Relaxed structures: ScTaN2

Films of ScTaN2 with (11-20) faces were cut to different thicknesses. Each has the bulk's composition, and bare surfaces. Indices refer to the conventional cell of the ordered crystal (P63/mmc). The in-plane lattice was held at the bulk's, and all atoms relaxed.

The (11-20) surface of ScTaN2 (P63/mmc), 4.6 Å film, relaxed in r2SCAN (VASP):
24
Lattice="10.6198 0 0 0 5.307 0 0 0 16.0476" pbc="T T F"
Sc 0 2.654 6.45
Sc 5.31 2.654 6.45
Ta 7.965 0.395 6.619
N 1.29 0.969 6.553
N 4.02 0.969 6.553
N 6.599 4.338 6.553
N 9.33 4.338 6.553
Ta 2.655 4.912 6.619
Sc 0 0 8.024
Sc 5.31 0 8.024
N 6.592 1.725 8.024
N 9.338 1.725 8.024
Ta 2.655 2.005 8.024
Ta 7.965 3.302 8.024
N 1.282 3.582 8.024
N 4.028 3.582 8.024
Ta 7.965 0.395 9.428
Ta 2.655 4.912 9.428
N 1.29 0.969 9.495
N 4.02 0.969 9.495
N 6.599 4.338 9.495
N 9.33 4.338 9.495
Sc 0 2.654 9.598
Sc 5.31 2.654 9.598

The (11-20) surface of ScTaN2 (P63/mmc), 4.6 Å film, relaxed in PBEsol (Quantum ESPRESSO):
24
Lattice="10.5087 0 0 0 5.272 0 0 0 16.0476" pbc="T T F"
Sc 0 2.636 6.484
Sc 5.254 2.636 6.484
Ta 7.881 0.433 6.643
N 1.28 0.959 6.559
N 3.974 0.959 6.559
N 6.534 4.313 6.559
N 9.229 4.313 6.559
Ta 2.627 4.839 6.643
Sc 0 0 8.024
Sc 5.254 0 8.024
N 6.522 1.715 8.024
N 9.241 1.715 8.024
Ta 2.627 1.971 8.024
Ta 7.881 3.301 8.024
N 1.268 3.557 8.024
N 3.986 3.557 8.024
Ta 7.881 0.433 9.404
Ta 2.627 4.839 9.404
N 1.28 0.959 9.488
N 3.974 0.959 9.488
N 6.534 4.313 9.488
N 9.229 4.313 9.488
Sc 0 2.636 9.564
Sc 5.254 2.636 9.564

The (11-20) surface of ScTaN2 (P63/mmc), 6.1 Å film, relaxed in r2SCAN (VASP):
32
Lattice="10.6198 0 0 0 5.307 0 0 0 17.5714" pbc="T T F"
Sc 0 2.654 6.466
Sc 5.31 2.654 6.466
Ta 7.965 0.451 6.629
N 1.287 0.942 6.581
N 4.023 0.942 6.581
N 6.597 4.365 6.581
N 9.333 4.365 6.581
Ta 2.655 4.856 6.629
N 6.627 1.701 7.939
N 9.303 1.701 7.939
N 1.317 3.606 7.939
N 3.993 3.606 7.939
Sc 0 0 7.996
Sc 5.31 0 7.996
Ta 2.655 1.931 8.016
Ta 7.965 3.376 8.016
Ta 7.965 0.722 9.555
N 1.317 0.952 9.632
N 3.993 0.952 9.632
Sc 0 2.654 9.576
Sc 5.31 2.654 9.576
N 6.627 4.355 9.632
N 9.303 4.355 9.632
Ta 2.655 4.585 9.555
Ta 2.655 2.203 10.943
Ta 7.965 3.104 10.943
N 6.597 1.712 10.99
N 9.333 1.712 10.99
N 1.287 3.595 10.99
N 4.023 3.595 10.99
Sc 0 0 11.105
Sc 5.31 0 11.105

The (11-20) surface of ScTaN2 (P63/mmc), 6.1 Å film, relaxed in PBEsol (Quantum ESPRESSO):
32
Lattice="10.5087 0 0 0 5.272 0 0 0 17.5714" pbc="T T F"
Sc 0 2.636 6.511
Sc 5.254 2.636 6.511
Ta 7.881 0.474 6.642
N 1.277 0.936 6.59
N 3.977 0.936 6.59
N 6.531 4.336 6.59
N 9.232 4.336 6.59
Ta 2.627 4.798 6.642
N 6.556 1.693 7.949
N 9.207 1.693 7.949
N 1.302 3.579 7.949
N 3.953 3.579 7.949
Sc 0 0 7.998
Sc 5.254 0 7.998
Ta 2.627 1.913 8.018
Ta 7.881 3.359 8.018
Ta 7.881 0.723 9.553
N 1.302 0.943 9.622
N 3.953 0.943 9.622
Sc 0 2.636 9.573
Sc 5.254 2.636 9.573
N 6.556 4.329 9.622
N 9.207 4.329 9.622
Ta 2.627 4.549 9.553
Ta 2.627 2.162 10.929
Ta 7.881 3.11 10.929
N 6.531 1.7 10.982
N 9.232 1.7 10.982
N 1.277 3.572 10.982
N 3.977 3.572 10.982
Sc 0 0 11.061
Sc 5.254 0 11.061

The (11-20) surface of ScTaN2 (P63/mmc), 7.6 Å film, relaxed in r2SCAN (VASP):
40
Lattice="10.6198 0 0 0 5.307 0 0 0 19.0952" pbc="T T F"
Sc 0 2.654 6.426
Sc 5.31 2.654 6.426
Ta 7.965 0.489 6.611
N 1.295 0.921 6.574
N 4.015 0.921 6.574
N 6.605 4.386 6.574
N 9.324 4.386 6.574
Ta 2.655 4.818 6.611
Sc 0 0 7.994
Sc 5.31 0 7.994
N 6.623 1.731 7.952
N 9.307 1.731 7.952
Ta 2.655 1.89 8.014
Ta 7.965 3.417 8.014
N 1.313 3.576 7.952
N 3.997 3.576 7.952
Ta 7.965 0.792 9.548
N 1.341 0.974 9.548
N 3.969 0.974 9.548
Sc 0 2.654 9.548
Sc 5.31 2.654 9.548
N 6.651 4.333 9.548
N 9.279 4.333 9.548
Ta 2.655 4.515 9.548
Sc 0 0 11.101
Sc 5.31 0 11.101
N 6.623 1.731 11.143
N 9.307 1.731 11.143
Ta 2.655 1.89 11.081
Ta 7.965 3.417 11.081
N 1.313 3.576 11.143
N 3.997 3.576 11.143
Ta 7.965 0.489 12.485
N 1.295 0.921 12.521
N 4.015 0.921 12.521
N 6.605 4.386 12.521
N 9.324 4.386 12.521
Ta 2.655 4.818 12.485
Sc 0 2.654 12.669
Sc 5.31 2.654 12.669

The (11-20) surface of ScTaN2 (P63/mmc), 7.6 Å film, relaxed in PBEsol (Quantum ESPRESSO):
40
Lattice="10.5087 0 0 0 5.272 0 0 0 19.0952" pbc="T T F"
Sc 0 2.636 6.484
Sc 5.254 2.636 6.484
Ta 7.881 0.516 6.635
N 1.286 0.918 6.588
N 3.969 0.918 6.588
N 6.54 4.354 6.588
N 9.223 4.354 6.588
Ta 2.627 4.756 6.635
Sc 0 0 8.004
Sc 5.254 0 8.004
N 6.553 1.719 7.97
N 9.21 1.719 7.97
Ta 2.627 1.872 8.019
Ta 7.881 3.4 8.019
N 1.298 3.553 7.97
N 3.956 3.553 7.97
Ta 7.881 0.787 9.548
N 1.329 0.959 9.548
N 3.925 0.959 9.548
Sc 0 2.636 9.548
Sc 5.254 2.636 9.548
N 6.583 4.313 9.548
N 9.18 4.313 9.548
Ta 2.627 4.485 9.548
Sc 0 0 11.091
Sc 5.254 0 11.091
N 6.553 1.719 11.125
N 9.21 1.719 11.125
Ta 2.627 1.872 11.076
Ta 7.881 3.4 11.076
N 1.298 3.553 11.125
N 3.956 3.553 11.125
Ta 7.881 0.516 12.46
N 1.286 0.918 12.508
N 3.969 0.918 12.508
N 6.54 4.354 12.508
N 9.223 4.354 12.508
Ta 2.627 4.756 12.46
Sc 0 2.636 12.612
Sc 5.254 2.636 12.612
